Relaxed structures: Ag2LiScCl6

Hydrostatic pressure was applied to Ag2LiScCl6. The atoms and the lattice relaxed at each pressure.

Ag2LiScCl6 (Fm-3m), at 1.5 GPa, relaxed in r2SCAN (VASP):
{"group": "Fm-3m", "cell": {"a": 9.595}, "sites": [["Ag", "8c", 0.25, 0.25, 0.25], ["Cl", "24e", 0, 0, 0.253], ["Li", "4b", 0, 0, 0.5], ["Sc", "4a", 0, 0, 0]]}

Ag2LiScCl6 (Fm-3m), at 1.5 GPa, relaxed in PBE (ABINIT):
{"group": "Fm-3m", "cell": {"a": 9.708}, "sites": [["Ag", "8c", 0.25, 0.25, 0.25], ["Cl", "24e", 0, 0, 0.2515], ["Li", "4b", 0, 0, 0.5], ["Sc", "4a", 0, 0, 0]]}

Ag2LiScCl6 (Fm-3m), at 3 GPa, relaxed in r2SCAN (VASP):
{"group": "Fm-3m", "cell": {"a": 9.493}, "sites": [["Ag", "8c", 0.25, 0.25, 0.25], ["Cl", "24e", 0, 0, 0.254], ["Li", "4b", 0, 0, 0.5], ["Sc", "4a", 0, 0, 0]]}

Ag2LiScCl6 (Fm-3m), at 3 GPa, relaxed in PBE (ABINIT):
{"group": "Fm-3m", "cell": {"a": 9.586}, "sites": [["Ag", "8c", 0.25, 0.25, 0.25], ["Cl", "24e", 0, 0, 0.2528], ["Li", "4b", 0, 0, 0.5], ["Sc", "4a", 0, 0, 0]]}

Ag2LiScCl6 (Fm-3m), at 4.5 GPa, relaxed in r2SCAN (VASP):
{"group": "Fm-3m", "cell": {"a": 9.404}, "sites": [["Ag", "8c", 0.25, 0.25, 0.25], ["Cl", "24e", 0, 0, 0.2548], ["Li", "4b", 0, 0, 0.5], ["Sc", "4a", 0, 0, 0]]}

Ag2LiScCl6 (Fm-3m), at 4.5 GPa, relaxed in PBE (ABINIT):
{"group": "Fm-3m", "cell": {"a": 9.481}, "sites": [["Ag", "8c", 0.25, 0.25, 0.25], ["Cl", "24e", 0, 0, 0.2538], ["Li", "4b", 0, 0, 0.5], ["Sc", "4a", 0, 0, 0]]}

Ag2LiScCl6 (Fm-3m), at 6 GPa, relaxed in r2SCAN (VASP):
{"group": "Fm-3m", "cell": {"a": 9.325}, "sites": [["Ag", "8c", 0.25, 0.25, 0.25], ["Cl", "24e", 0, 0, 0.2555], ["Li", "4b", 0, 0, 0.5], ["Sc", "4a", 0, 0, 0]]}
